Relaxed structures: SrScIr4

Biaxial strain was applied to SrScIr4 in the (001) plane. Positive strain is tensile. The atoms and the rest of the lattice relaxed, so that the only stress is the imposed one.

SrScIr4 (F-43m), +1.5% biaxial strain in the (001) plane, relaxed in PBEsol (VASP):
{"group": "I-4m2", "cell": {"a": 5.375, "c": 7.341}, "sites": [["Ir", "8i", 0, 0.2546, 0.3805], ["Sc", "2d", 0, 0.5, 0.75], ["Sr", "2a", 0, 0, 0]]}

SrScIr4 (F-43m), +3% biaxial strain in the (001) plane, relaxed in PBEsol (VASP):
{"group": "I-4m2", "cell": {"a": 5.455, "c": 7.196}, "sites": [["Ir", "8i", 0, 0.2604, 0.6138], ["Sc", "2c", 0, 0.5, 0.25], ["Sr", "2a", 0, 0, 0]]}

SrScIr4 (F-43m), +4.5% biaxial strain in the (001) plane, relaxed in PBEsol (VASP):
{"group": "I-4m2", "cell": {"a": 5.534, "c": 7.059}, "sites": [["Ir", "8i", 0, 0.2639, 0.3897], ["Sc", "2d", 0, 0.5, 0.75], ["Sr", "2a", 0, 0, 0]]}

SrScIr4 (F-43m), +4.5% biaxial strain in the (001) plane, other dimensions held, relaxed in PBEsol (VASP):
{"group": "I-4m2", "cell": {"a": 5.534, "c": 7.489}, "sites": [["Ir", "8i", 0, 0.2608, 0.3873], ["Sc", "2d", 0, 0.5, 0.75], ["Sr", "2a", 0, 0, 0]]}
